Relaxed structures from a DFT study of interstitial F in InP (F-43m)

They can include metastable forms and reference structures, such as a clean host or a free molecule. Learned potentials proposed many of the starting structures, and made any amorphous part.

A periodic cell (FIn27P27, charge -1), relaxed in r2SCAN+rVV10:
55
Lattice="-8.8286 0 8.8286 0 8.8286 8.8286 -8.8286 8.8286 0" pbc="T T T"
In -2.939 2.941 0.023
In -5.889 5.888 0.024
In -2.937 0.028 2.94
In -0.02 2.941 2.944
In -8.806 5.89 2.938
In -5.889 8.815 2.943
P -4.413 4.407 4.416
P -7.363 7.361 4.425
P -10.29 10.29 4.43
In -5.891 0.028 5.893
In -8.812 2.941 5.89
In -5.886 5.888 5.888
In -0.021 5.891 5.892
In -8.834 8.82 5.932
In -2.94 8.816 5.89
In -11.769 11.769 5.893
P -10.344 7.305 7.315
P -7.326 10.322 7.327
P -7.363 4.42 7.365
P -4.422 7.363 7.365
P -13.232 10.29 7.372
P -10.289 13.229 7.37
In -5.89 2.942 8.813
In -8.828 5.931 8.83
In -2.937 5.892 8.808
In -17.654 8.83 8.83
In -11.726 8.821 8.827
In -5.931 8.822 8.835
In -8.83 11.724 8.831
P -13.239 13.242 10.229
P -10.292 4.421 10.297
P -7.313 7.305 10.348
P -13.235 7.362 10.297
P -16.185 10.3 10.305
P -10.334 10.325 10.336
P -4.425 10.289 10.292
P -7.365 13.227 10.292
P -10.299 16.183 10.303
In -8.826 8.823 11.727
In -11.77 5.889 11.771
In -11.849 11.849 11.847
In -5.889 11.767 11.771
In -14.626 14.633 11.861
P -10.293 7.362 13.237
P -13.244 10.233 13.247
P -7.368 10.289 13.235
P -16.256 13.241 13.248
P -10.228 13.241 13.239
F -13.243 13.254 13.248
P -13.242 16.267 13.245
In -14.643 11.848 14.644
In -11.862 14.63 14.625
P -10.3 10.299 16.189
P -16.182 16.181 16.187
P -13.245 13.238 16.26

A periodic cell (FIn27P27, charge +1), relaxed in r2SCAN+rVV10:
55
Lattice="-8.8286 0 8.8286 0 8.8286 8.8286 -8.8286 8.8286 0" pbc="T T T"
F -7.331 9.471 2.471
In -2.912 0.026 2.927
In -8.785 5.887 2.939
In -5.883 2.926 2.956
In -3.016 5.904 2.958
In -5.556 8.431 3.337
P -10.227 10.304 4.371
P -4.412 4.37 4.451
P -7.317 7.178 4.583
In -5.873 0.011 5.87
In -8.782 8.837 5.871
In -2.979 8.812 5.894
In -11.707 11.744 5.872
In -5.943 11.782 5.864
In -5.862 5.717 6.058
P -10.284 7.365 7.323
P -13.184 10.266 7.341
P -4.405 7.318 7.397
P -7.336 10.288 7.364
P -10.275 13.234 7.359
P -7.387 4.282 7.495
In -8.843 5.915 8.825
In -11.715 8.831 8.828
In -5.879 8.816 8.842
In -8.812 11.765 8.824
In -3.035 11.798 8.79
In -5.954 14.709 8.8
In -14.528 11.759 8.864
In -11.702 14.728 8.854
P -16.495 10.588 10.029
P -10.447 4.518 10.226
P -13.27 7.356 10.235
P -7.361 7.349 10.303
P -10.272 10.29 10.306
P -4.414 10.296 10.299
P -7.344 13.22 10.306
P -13.172 13.269 10.345
P -10.232 16.217 10.309
In -8.992 3.165 11.734
In -5.87 5.912 11.77
In -8.825 8.817 11.784
In -11.71 11.769 11.778
P -10.337 7.358 13.233
P -16.202 13.269 13.206
P -10.279 13.265 13.248
P -13.22 16.211 13.224
P -13.232 10.339 13.252
P -7.364 10.293 13.252
In -8.847 5.896 14.693
In -8.835 11.773 14.703
In -11.777 14.733 14.699
P -10.403 10.353 16.117
P -13.299 13.277 16.133
P -16.204 16.207 16.148
In -8.954 8.838 17.484

A periodic cell (FIn27P27, atomic moments summing to 0.6 μB), relaxed in r2SCAN+rVV10:
55
Lattice="-8.8286 0 8.8286 0 8.8286 8.8286 -8.8286 8.8286 0" pbc="T T T"
In -8.807 5.896 2.938
In -5.96 8.832 2.983
F -7.462 10.221 4.304
P -4.416 4.389 4.387
P -10.351 10.316 4.378
P -7.352 7.252 4.469
In -8.749 8.961 5.795
In -6.003 11.748 5.761
In -2.958 2.944 5.858
In -5.886 5.841 5.897
P -7.324 4.371 7.33
P -10.272 7.345 7.306
P -4.422 7.327 7.347
P -13.199 10.246 7.332
P -10.298 13.241 7.317
P -7.357 10.324 7.431
In -8.847 5.852 8.777
In -11.762 8.765 8.805
In -5.9 8.829 8.814
In -14.649 11.766 8.76
In -8.848 11.803 8.834
In -11.754 14.723 8.824
P -16.158 10.273 10.123
P -10.273 4.335 10.267
P -13.267 7.323 10.286
P -7.369 7.322 10.257
P -10.296 10.259 10.271
P -4.419 10.272 10.273
P -13.224 13.219 10.285
P -7.347 13.23 10.291
P -10.269 16.188 10.28
In -11.773 5.837 11.687
In -5.861 5.922 11.731
In -8.831 8.81 11.748
In -2.933 8.843 11.745
In -17.522 11.693 11.733
In -11.751 11.751 11.745
In -5.896 11.749 11.752
P -10.35 7.324 13.192
P -7.351 10.25 13.233
P -13.25 10.282 13.192
P -10.277 13.189 13.202
P -16.194 13.335 13.194
P -13.201 16.156 13.209
In -8.849 5.937 14.68
In -11.823 8.824 14.654
In -8.822 11.743 14.714
In -11.736 14.689 14.694
In -14.691 17.628 14.693
P -10.372 10.254 16.103
P -13.252 13.221 16.117
P -16.181 16.161 16.163
In -8.838 8.871 17.582
In -11.795 11.783 17.594
In -14.682 14.697 17.611

A periodic cell (FIn27P27, atomic moments summing to 0.6 μB), relaxed in r2SCAN+rVV10:
55
Lattice="-8.8286 0 8.8286 0 8.8286 8.8286 -8.8286 8.8286 0" pbc="T T T"
In -5.955 8.894 2.977
In -8.742 11.683 2.996
P -4.41 4.394 4.372
P -7.355 7.266 4.379
P -10.375 10.275 4.382
F -7.362 10.293 4.381
In -8.752 8.902 5.773
In -5.965 11.694 5.772
In -2.962 2.936 5.853
In -5.885 5.86 5.851
P -7.36 4.396 7.327
P -4.417 7.336 7.32
P -10.271 7.358 7.296
P -13.234 10.269 7.329
P -10.301 13.219 7.321
P -7.36 10.282 7.397
In -5.882 2.935 8.777
In -8.865 5.869 8.797
In -2.945 5.877 8.793
In -11.767 8.789 8.794
In -5.884 8.819 8.809
In -8.833 11.77 8.813
P -16.184 10.275 10.192
P -10.259 4.347 10.305
P -7.363 7.33 10.258
P -13.263 7.355 10.29
P -10.303 10.273 10.262
P -4.409 10.283 10.262
P -13.242 13.217 10.268
P -7.35 13.228 10.263
P -10.3 16.164 10.268
In -11.767 5.867 11.7
In -5.879 5.901 11.732
In -8.83 8.814 11.735
In -2.962 8.818 11.733
In -11.751 11.767 11.736
In -5.886 11.762 11.733
In -8.832 14.693 11.733
P -10.307 7.33 13.201
P -13.174 10.278 13.203
P -7.354 10.273 13.209
P -10.299 13.226 13.214
P -16.182 13.304 13.21
P -13.232 16.158 13.215
In -8.834 5.9 14.683
In -11.756 8.819 14.679
In -5.881 8.814 14.681
In -8.829 11.759 14.682
In -11.771 14.703 14.712
P -13.271 13.186 16.117
P -10.306 10.281 16.155
P -16.177 16.157 16.158
In -8.832 8.815 17.606
In -11.77 11.797 17.624
In -14.677 14.701 17.619

A periodic cell (FIn27P27, charge +1), relaxed in r2SCAN+rVV10:
55
Lattice="-8.8286 0 8.8286 0 8.8286 8.8286 -8.8286 8.8286 0" pbc="T T T"
In -0.027 2.972 2.955
In -2.975 5.9 2.986
F -6.283 7.737 3.936
P -4.452 4.406 4.43
P -10.317 10.297 4.396
P -7.61 6.997 4.728
In -2.953 2.941 5.877
In -0.019 5.883 5.863
In -2.977 8.78 5.864
In -8.874 8.886 5.921
In -5.899 5.663 6.095
P -10.269 7.293 7.322
P -4.464 7.332 7.348
P -7.332 10.306 7.336
P -10.308 13.239 7.338
P -13.235 10.284 7.355
P -7.461 4.278 7.471
In -11.681 8.825 8.745
In -2.967 5.873 8.801
In -5.908 8.819 8.83
In -0.029 8.788 8.768
In -14.716 11.726 8.848
In -8.807 11.791 8.792
In -2.98 11.759 8.83
In -8.865 5.86 8.89
P -13.156 7.339 10.198
P -10.368 4.401 10.327
P -7.372 7.349 10.298
P -16.275 10.29 10.274
P -10.28 10.315 10.264
P -4.441 10.287 10.302
P -13.251 13.228 10.29
P -7.34 13.247 10.283
P -10.331 16.179 10.271
In -14.3 9.239 11.35
In -8.839 8.841 11.749
In -11.7 11.834 11.744
In -8.912 14.647 11.692
In -5.882 5.892 11.752
In -2.955 8.825 11.758
In -5.904 11.765 11.773
P -10.301 7.364 13.226
P -7.369 10.288 13.235
P -16.195 13.26 13.217
P -13.25 16.185 13.228
P -13.162 10.386 13.253
P -10.296 13.244 13.283
In -5.881 8.838 14.696
In -8.868 11.703 14.714
In -14.735 11.804 14.681
In -11.823 14.706 14.707
P -16.192 16.183 16.142
P -10.366 10.264 16.182
P -13.265 13.231 16.185
In -14.738 14.734 17.621

A periodic cell (FIn27P27, charge +1), relaxed in r2SCAN+rVV10:
55
Lattice="-8.8286 0 8.8286 0 8.8286 8.8286 -8.8286 8.8286 0" pbc="T T T"
In -5.903 5.925 0.028
In -2.944 2.953 0.08
In -8.835 8.852 0.061
In -5.916 8.707 2.838
In -5.897 2.973 2.979
In -8.834 5.889 2.964
In -2.942 5.882 2.965
In -11.781 8.838 2.986
In -8.838 11.775 2.997
P -4.416 4.434 4.442
P -7.345 7.35 4.427
P -10.318 10.314 4.45
In -5.901 0.027 5.921
In -8.819 2.958 5.916
In -2.955 2.972 5.919
In -5.881 5.9 5.917
In -0.131 6.03 5.923
In -8.848 8.823 5.86
In -2.938 8.859 6.022
In -6.297 12.191 6.289
P -10.278 7.318 7.338
P -7.34 4.414 7.387
P -4.43 7.365 7.412
P -7.364 10.248 7.384
P -13.241 10.309 7.38
P -10.322 13.276 7.389
In -8.813 5.89 8.847
In -11.751 8.811 8.775
In -8.813 11.796 8.81
In -5.871 8.834 8.907
In -14.702 11.777 8.86
In -11.788 14.727 8.889
P -10.201 10.24 10.205
P -10.278 4.428 10.339
P -13.194 7.322 10.259
P -7.338 7.329 10.341
P -16.175 10.321 10.35
P -7.36 13.25 10.312
P -10.309 16.199 10.346
P -4.42 10.315 10.356
P -13.238 13.222 10.356
In -11.575 11.775 11.613
In -8.789 8.834 11.787
In -14.697 14.711 11.835
P -12.955 10.045 12.915
P -10.379 7.456 13.23
P -7.36 10.314 13.269
P -10.296 13.22 13.255
P -16.329 13.382 13.283
P -13.255 16.2 13.286
F -14 11.318 13.399
In -11.781 14.71 14.696
P -16.21 16.219 16.22
P -10.288 10.341 16.251
P -13.212 13.28 16.258

A periodic cell (FIn64P64, charge -1), relaxed in r2SCAN+rVV10:
129
Lattice="-11.7714 0 11.7714 0 11.7714 11.7714 -11.7714 11.7714 0" pbc="T T T"
In -5.883 5.884 0.022
In -8.834 8.833 0.024
In -2.946 0 2.946
P -4.411 4.412 4.412
P -7.358 7.357 4.414
P -10.302 10.304 4.412
P -13.242 13.244 4.415
In -5.88 0.029 5.88
In -5.884 5.886 5.884
In -0.023 5.884 5.883
In -14.691 8.834 5.88
In -8.831 8.832 5.884
In -11.773 11.775 5.891
In -14.713 14.716 5.891
In -8.833 14.696 5.883
P -7.357 4.414 7.358
P -10.301 7.357 7.357
P -4.413 7.357 7.358
P -13.239 10.309 7.362
P -7.357 10.301 7.358
P -16.175 13.248 7.363
P -10.309 13.239 7.362
P -13.247 16.176 7.363
In -8.834 0.029 8.834
In -14.694 5.884 8.831
In -8.831 5.886 8.831
In -11.774 8.832 8.83
In -5.884 8.832 8.831
In -0.024 8.834 8.834
In -14.732 11.755 8.848
In -8.831 11.775 8.831
In -17.655 14.715 8.831
In -11.76 14.727 8.848
In -5.883 14.697 8.831
In -14.713 17.656 8.832
P -10.304 4.413 10.303
P -13.24 7.362 10.309
P -7.357 7.357 10.302
P -16.223 10.263 10.263
P -10.304 10.303 10.304
P -4.412 10.305 10.303
P -19.124 13.249 10.311
P -13.245 13.24 10.296
P -7.362 13.24 10.309
P -16.182 16.182 10.305
P -10.272 16.213 10.272
P -13.248 19.124 10.312
In -11.768 0 11.768
In -14.717 2.95 11.768
In -11.773 5.895 11.772
In -8.831 8.832 11.774
In -14.731 8.85 11.755
In -17.639 11.755 11.754
In -11.778 11.777 11.778
In -5.892 11.776 11.772
In -20.595 14.717 11.773
In -14.71 14.707 11.777
In -8.848 14.728 11.759
In -11.759 17.639 11.758
In -17.655 17.656 11.774
In -14.714 20.598 11.772
P -13.243 4.417 13.243
P -16.177 7.363 13.246
P -10.309 7.363 13.24
P -19.124 10.309 13.247
P -13.243 10.294 13.243
P -7.362 10.31 13.239
P -22.071 13.244 13.244
P -16.191 13.239 13.242
P -10.296 13.24 13.245
P -4.414 13.244 13.243
P -19.124 16.177 13.24
P -13.243 16.187 13.243
P -7.363 16.176 13.247
P -16.175 19.124 13.239
P -10.311 19.123 13.248
P -13.242 22.073 13.243
In -11.769 2.949 14.717
In -14.714 5.895 14.714
In -8.833 5.884 14.693
In -17.656 8.832 14.712
In -11.756 8.85 14.731
In -5.881 8.835 14.691
In -20.594 11.775 14.713
In -14.708 11.777 14.708
In -8.848 11.756 14.732
In -17.639 14.728 14.727
In -11.778 14.708 14.709
In -5.892 14.716 14.713
In -14.729 17.639 14.728
In -8.831 17.656 14.713
In -11.772 20.597 14.713
P -19.127 19.13 16.107
P -13.246 7.362 16.177
P -16.182 10.303 16.183
P -10.264 10.264 16.223
P -19.124 13.24 16.178
P -13.242 13.239 16.191
P -7.363 13.248 16.175
P -22.07 16.188 16.188
P -16.216 16.214 16.215
P -10.304 16.181 16.181
P -13.238 19.123 16.175
P -16.187 22.071 16.187
In -11.755 11.756 17.639
In -14.728 14.729 17.637
In -14.713 8.832 17.656
In -17.655 11.775 17.655
In -8.831 14.715 17.655
In -17.731 17.734 17.729
In -11.774 17.656 17.655
In -20.518 20.523 17.74
P -13.247 10.31 19.125
P -16.178 13.24 19.124
P -10.311 13.249 19.123
P -19.13 16.113 19.129
P -13.24 16.177 19.123
P -22.151 19.129 19.131
F -19.129 19.142 19.13
P -16.107 19.129 19.125
P -19.129 22.159 19.128
In -20.53 17.732 20.529
In -17.742 20.521 20.515
In -14.714 11.776 20.594
In -11.773 14.717 20.594
P -13.243 13.244 22.071
P -16.188 16.189 22.07
P -22.07 22.071 22.07
P -19.132 19.128 22.151

A periodic cell (FIn64P64, charge +1), relaxed in r2SCAN+rVV10:
129
Lattice="-11.7714 0 11.7714 0 11.7714 11.7714 -11.7714 11.7714 0" pbc="T T T"
In -2.949 2.942 0.01
In -0.007 2.945 2.949
In -14.717 11.769 2.948
In -5.888 2.932 2.955
In -2.943 5.902 2.979
F -6.291 7.744 3.947
P -4.434 4.417 4.433
P -10.298 10.301 4.409
P -13.244 13.239 4.416
P -7.611 7.011 4.747
In -14.705 8.829 5.886
In -2.943 8.796 5.875
In -17.648 11.763 5.892
In -11.771 11.78 5.889
In -14.707 14.709 5.889
In -11.761 17.652 5.891
In -8.883 8.887 5.963
In -5.882 5.671 6.106
P -10.293 7.318 7.373
P -4.434 7.341 7.358
P -13.222 10.288 7.355
P -7.322 10.312 7.353
P -16.172 13.23 7.362
P -10.29 13.243 7.353
P -13.239 16.183 7.357
P -7.416 4.275 7.494
In -14.709 5.885 8.826
In -17.636 8.836 8.817
In -11.739 8.833 8.819
In -5.886 8.821 8.845
In -0.009 8.822 8.825
In -14.689 11.769 8.822
In -8.811 11.787 8.825
In -2.949 11.768 8.835
In -11.763 14.715 8.825
In -14.708 17.651 8.832
In -8.841 5.864 8.89
In -17.626 14.639 8.899
P -10.318 4.389 10.336
P -13.184 7.334 10.264
P -7.352 7.35 10.313
P -16.165 10.301 10.297
P -10.272 10.3 10.288
P -4.417 10.297 10.308
P -19.15 13.217 10.321
P -13.226 13.24 10.299
P -7.338 13.247 10.298
P -16.176 16.177 10.308
P -10.292 16.186 10.297
P -13.247 19.125 10.302
In -14.607 8.841 11.686
In -17.645 11.796 11.741
In -8.833 20.569 11.737
In -11.774 5.873 11.803
In -8.823 8.829 11.777
In -11.732 11.784 11.758
In -5.887 11.769 11.78
In -20.599 14.704 11.793
In -14.693 14.715 11.768
In -8.812 14.719 11.759
In -11.776 17.65 11.759
In -17.647 17.65 11.778
In -14.716 20.596 11.775
In -11.78 23.538 11.777
P -16.083 7.357 13.146
P -10.292 7.353 13.246
P -19.17 10.334 13.202
P -13.209 10.314 13.229
P -7.354 10.294 13.25
P -16.168 13.24 13.237
P -10.274 13.252 13.241
P -19.123 16.181 13.245
P -13.229 16.182 13.248
P -7.328 16.192 13.235
P -16.18 19.123 13.247
P -10.304 19.128 13.238
P -13.247 22.067 13.248
P -13.266 4.415 13.265
P -22.082 13.235 13.253
P -4.417 13.24 13.251
In -17.236 9.242 14.303
In -11.753 8.837 14.708
In -20.602 11.804 14.74
In -8.823 11.767 14.717
In -14.614 11.852 14.703
In -17.636 14.725 14.705
In -11.751 14.715 14.706
In -8.907 17.568 14.659
In -20.59 17.658 14.717
In -14.706 17.655 14.712
In -17.65 20.597 14.716
In -11.778 20.598 14.715
P -13.221 7.36 16.186
P -10.293 10.297 16.192
P -16.09 10.393 16.193
P -7.353 13.23 16.194
P -19.12 13.268 16.18
P -13.192 13.273 16.209
P -22.07 16.187 16.181
P -16.174 16.186 16.186
P -10.31 16.154 16.223
P -19.12 19.126 16.187
P -13.236 19.124 16.187
P -16.18 22.065 16.19
In -17.654 11.81 17.643
In -11.776 11.743 17.669
In -20.601 14.729 17.659
In -14.708 14.721 17.659
In -8.845 14.656 17.677
In -11.791 17.648 17.666
In -17.648 17.659 17.654
In -20.591 20.596 17.656
P -13.267 10.282 19.13
P -16.175 13.247 19.129
P -19.119 16.188 19.125
P -13.24 16.173 19.142
P -22.071 19.133 19.127
P -16.173 19.125 19.126
P -19.123 22.067 19.131
P -10.319 13.207 19.153
In -17.647 14.723 20.597
In -11.777 14.7 20.616
In -20.603 17.653 20.585
In -20.601 23.519 20.608
P -19.121 19.131 22.044
P -13.254 13.235 22.083
P -16.177 16.189 22.074
P -22.084 22.059 22.078
In -17.657 17.677 23.514

A periodic cell (FIn64P64, charge +1), relaxed in r2SCAN+rVV10:
129
Lattice="-11.7714 0 11.7714 0 11.7714 11.7714 -11.7714 11.7714 0" pbc="T T T"
In -2.942 5.876 2.935
In -8.844 11.786 2.94
P -4.407 4.406 4.408
P -7.342 7.341 4.385
P -10.303 10.3 4.401
P -13.243 13.244 4.404
In -8.82 8.82 5.841
In -5.88 5.877 5.873
In -2.931 8.828 5.922
In -17.65 11.767 5.885
In -11.77 11.776 5.871
In -5.923 11.781 5.894
In -14.71 14.708 5.883
In -11.776 17.654 5.902
P -7.348 4.403 7.345
P -10.277 7.332 7.305
P -13.241 10.3 7.339
P -7.346 10.277 7.322
P -10.311 13.256 7.345
P -4.415 7.345 7.355
P -16.179 13.236 7.358
P -13.249 16.178 7.361
In -8.774 11.799 8.747
In -8.83 0.005 8.836
In -8.821 5.881 8.807
In -17.664 8.839 8.837
In -11.753 8.808 8.753
In -5.879 8.83 8.819
In -14.703 11.765 8.82
In -2.957 11.785 8.83
In -17.652 14.708 8.824
In -11.78 14.714 8.834
In -14.716 17.649 8.833
In -8.834 17.658 8.83
In -11.772 20.594 8.842
P -13.204 7.292 10.205
P -10.186 10.246 10.16
P -10.292 4.414 10.283
P -7.343 7.343 10.279
P -16.177 10.311 10.313
P -4.418 10.301 10.292
P -19.122 13.244 10.303
P -13.238 13.217 10.317
P -7.354 13.242 10.282
P -16.178 16.165 10.303
P -10.303 16.18 10.299
P -13.25 19.123 10.3
In -14.739 8.686 11.627
In -11.571 11.769 11.578
In -8.794 8.825 11.748
In -8.836 2.944 11.763
In -11.771 5.869 11.753
In -5.875 5.887 11.758
In -2.946 8.832 11.767
In -17.674 11.765 11.787
In -5.885 11.777 11.759
In -0.008 11.776 11.766
In -14.701 14.713 11.789
In -8.823 14.712 11.758
In -5.893 17.644 11.754
In -11.77 17.659 11.763
In -8.842 20.593 11.763
P -12.943 10.027 12.886
P -13.245 4.418 13.23
P -16.179 7.344 13.226
P -10.341 7.406 13.205
P -19.153 10.303 13.238
P -7.356 10.303 13.231
P -10.297 13.219 13.225
P -4.414 13.243 13.231
P -22.079 13.251 13.234
P -16.318 13.368 13.247
P -13.251 16.2 13.242
P -7.351 16.172 13.231
P -19.201 16.262 13.217
P -16.193 19.133 13.236
P -10.302 19.121 13.242
P -13.247 22.074 13.235
F -13.987 11.285 13.396
In -11.778 2.951 14.707
In -8.883 5.947 14.706
In -17.679 8.82 14.662
In -5.89 8.835 14.709
In -8.813 11.773 14.707
In -2.945 11.775 14.705
In -11.777 14.716 14.668
In -5.879 14.71 14.707
In -17.779 14.838 14.725
In -8.826 17.643 14.696
In -14.73 17.67 14.715
In -11.777 20.602 14.701
In -11.741 8.813 14.81
In -15.126 12.183 15.094
P -13.264 7.352 16.201
P -16.226 10.257 16.208
P -10.291 10.33 16.21
P -7.347 13.237 16.182
P -19.15 13.262 16.185
P -13.219 13.295 16.239
P -22.089 16.21 16.17
P -16.208 16.209 16.191
P -10.295 16.156 16.157
P -13.245 19.129 16.176
P -19.151 19.15 16.177
P -16.186 22.072 16.177
In -8.822 14.707 17.647
In -11.763 17.645 17.614
In -14.718 20.601 17.645
In -11.777 11.766 17.7
In -20.624 14.742 17.651
In -14.726 14.775 17.692
In -17.683 17.685 17.657
In -20.598 20.607 17.679
P -16.193 13.248 19.111
P -10.296 13.25 19.132
P -19.138 16.194 19.122
P -13.224 16.199 19.118
P -22.077 19.131 19.133
P -16.199 19.146 19.123
P -19.127 22.082 19.138
P -13.248 10.301 19.151
In -14.735 17.637 20.549
In -17.665 14.724 20.587
In -11.776 14.718 20.597
P -13.247 13.248 22.063
P -16.183 16.186 22.052
P -19.131 19.128 22.071
P -22.075 22.074 22.071
In -14.719 14.719 23.532

A periodic cell (FIn27P27, charge +1), relaxed in HSE06:
55
Lattice="-8.8286 0 8.8286 0 8.8286 8.8286 -8.8286 8.8286 0" pbc="T T T"
In -0.022 2.963 2.955
In -2.974 5.896 2.974
F -6.302 7.737 3.931
P -4.453 4.407 4.428
P -10.315 10.29 4.398
P -7.621 7.005 4.729
In -2.951 2.941 5.874
In -2.975 8.786 5.864
In -8.885 8.886 5.935
In -5.897 5.675 6.086
P -10.281 7.306 7.336
P -13.241 10.285 7.345
P -7.335 10.306 7.335
P -10.305 13.24 7.336
P -4.455 7.328 7.35
P -7.447 4.29 7.457
In -11.692 8.835 8.749
In -2.959 5.872 8.807
In -5.907 8.817 8.827
In -0.028 8.793 8.785
In -14.713 11.74 8.835
In -8.813 11.788 8.796
In -2.976 11.76 8.828
In -8.864 5.859 8.88
P -13.16 7.35 10.199
P -10.356 4.396 10.324
P -7.375 7.346 10.292
P -16.255 10.299 10.27
P -10.277 10.309 10.27
P -4.441 10.288 10.299
P -13.251 13.23 10.292
P -7.342 13.249 10.28
P -10.325 16.174 10.283
In -14.309 9.233 11.354
In -11.705 11.826 11.742
In -8.912 14.637 11.696
In -5.89 5.892 11.753
In -8.836 8.833 11.755
In -2.96 8.824 11.758
In -5.907 11.765 11.772
P -10.309 7.358 13.227
P -7.373 10.291 13.239
P -13.168 10.379 13.241
P -16.196 13.253 13.221
P -13.249 16.177 13.23
P -10.3 13.234 13.273
In -8.844 5.887 14.693
In -5.887 8.831 14.693
In -8.869 11.709 14.718
In -14.728 11.802 14.682
In -11.807 14.708 14.706
P -10.358 10.262 16.185
P -13.258 13.236 16.181
P -16.196 16.186 16.154
In -14.732 14.736 17.62

A periodic cell (FIn27P27, charge -1), relaxed in HSE06:
55
Lattice="-8.8286 0 8.8286 0 8.8286 8.8286 -8.8286 8.8286 0" pbc="T T T"
In 0.001 0.002 0.002
In -2.942 2.943 0.017
In -5.889 5.888 0.019
In -2.939 0.023 2.942
In -0.016 2.943 2.945
In -8.811 5.888 2.941
In -2.943 5.886 2.945
In -5.887 8.818 2.944
P -4.414 4.408 4.418
P -7.358 7.356 4.418
P -10.293 10.293 4.423
In -5.889 0.023 5.891
In -8.814 2.944 5.888
In -5.886 5.886 5.888
In -0.018 5.889 5.891
In -8.832 8.821 5.918
In -2.943 8.819 5.888
In -11.77 11.77 5.89
P -10.332 7.319 7.328
P -7.338 10.313 7.34
P -7.359 4.414 7.362
P -4.415 7.356 7.361
P -13.238 10.294 7.366
P -10.295 13.235 7.364
In -5.887 2.943 8.816
In -8.829 5.919 8.83
In -2.939 5.889 8.813
In -11.741 8.822 8.828
In -5.917 8.823 8.833
In -8.829 11.74 8.831
P -13.239 13.24 10.232
P -10.297 4.413 10.3
P -7.324 7.319 10.336
P -13.24 7.356 10.302
P -16.184 10.299 10.304
P -10.32 10.313 10.323
P -4.418 10.293 10.297
P -7.36 13.234 10.298
P -10.299 16.182 10.304
In -8.826 8.823 11.742
In -11.841 11.845 11.841
In -5.887 11.77 11.772
In -14.631 14.637 11.856
P -10.299 7.357 13.244
P -13.243 10.236 13.245
P -7.362 10.294 13.241
P -10.23 13.239 13.241
F -13.242 13.255 13.247
P -13.242 16.263 13.245
P -16.254 13.239 13.25
In -14.648 11.842 14.649
In -11.857 14.635 14.632
P -10.299 10.299 16.187
P -16.184 16.182 16.188
P -13.247 13.238 16.258

A periodic cell (FIn27P27, charge +1), relaxed in DD-RSH-CAM:
55
Lattice="-8.8286 0 8.8286 0 8.8286 8.8286 -8.8286 8.8286 0" pbc="T T T"
In -0.018 2.964 2.96
In -2.965 5.893 2.967
F -6.335 7.742 3.912
P -4.457 4.415 4.417
P -10.32 10.294 4.395
P -7.615 7.027 4.718
In -2.956 2.949 5.865
In -0.019 5.882 5.875
In -2.964 8.783 5.866
In -8.887 8.9 5.938
In -5.897 5.69 6.074
P -10.28 7.313 7.334
P -13.24 10.292 7.342
P -7.329 10.307 7.339
P -10.308 13.232 7.342
P -7.446 4.301 7.449
P -4.45 7.331 7.35
In -2.954 5.873 8.809
In -11.701 8.837 8.75
In -5.904 8.814 8.828
In -0.026 8.792 8.794
In -14.716 11.746 8.828
In -8.814 11.785 8.803
In -2.974 11.756 8.83
In -8.862 5.863 8.878
P -13.164 7.345 10.2
P -10.348 4.392 10.32
P -7.372 7.346 10.295
P -16.249 10.3 10.275
P -10.284 10.31 10.271
P -4.441 10.285 10.3
P -13.245 13.225 10.288
P -7.337 13.25 10.28
P -10.323 16.174 10.289
In -14.325 9.21 11.374
In -5.889 5.884 11.749
In -8.908 14.632 11.697
In -8.838 8.83 11.751
In -2.967 8.819 11.762
In -11.714 11.817 11.753
In -5.909 11.76 11.771
P -10.302 7.352 13.227
P -7.373 10.284 13.234
P -13.175 10.367 13.248
P -16.196 13.257 13.227
P -13.258 16.176 13.23
P -10.299 13.23 13.275
In -5.888 8.832 14.696
In -8.864 11.706 14.719
In -14.725 11.806 14.686
In -11.802 14.714 14.701
P -10.351 10.262 16.189
P -13.249 13.237 16.18
P -16.197 16.186 16.153
In -14.73 14.733 17.613

A periodic cell (FIn27P27, charge -1), relaxed in DD-RSH-CAM:
55
Lattice="-8.8286 0 8.8286 0 8.8286 8.8286 -8.8286 8.8286 0" pbc="T T T"
In 0.001 0.002 0.002
In -2.942 2.942 0.018
In -5.889 5.888 0.02
In -2.939 0.024 2.941
In -0.017 2.943 2.945
In -8.81 5.888 2.94
In -2.942 5.886 2.944
In -5.887 8.817 2.944
P -4.414 4.408 4.418
P -7.359 7.357 4.42
P -10.292 10.292 4.424
In -5.889 0.024 5.891
In -8.814 2.943 5.888
In -5.887 5.886 5.888
In -0.019 5.89 5.891
In -8.832 8.821 5.922
In -2.942 8.818 5.889
In -11.77 11.769 5.891
P -10.338 7.313 7.322
P -7.332 10.318 7.334
P -7.361 4.416 7.363
P -4.417 7.358 7.362
P -13.236 10.293 7.368
P -10.294 13.234 7.366
In -5.888 2.943 8.815
In -8.829 5.923 8.83
In -2.939 5.89 8.812
In -11.737 8.822 8.828
In -5.921 8.822 8.833
In -8.83 11.736 8.831
P -13.239 13.24 10.23
P -10.296 4.415 10.299
P -7.318 7.313 10.342
P -13.239 7.358 10.301
P -16.184 10.299 10.304
P -10.326 10.319 10.329
P -4.42 10.292 10.296
P -7.361 13.233 10.297
P -10.299 16.183 10.304
In -8.826 8.822 11.739
In -11.847 11.85 11.846
In -5.888 11.769 11.772
In -14.625 14.632 11.862
P -10.298 7.358 13.243
P -13.243 10.234 13.245
P -7.364 10.293 13.24
P -16.256 13.24 13.25
P -10.229 13.24 13.241
F -13.242 13.254 13.247
P -13.242 16.264 13.245
In -14.642 11.848 14.644
In -11.862 14.629 14.626
P -10.299 10.299 16.187
P -16.184 16.182 16.188
P -13.246 13.239 16.26
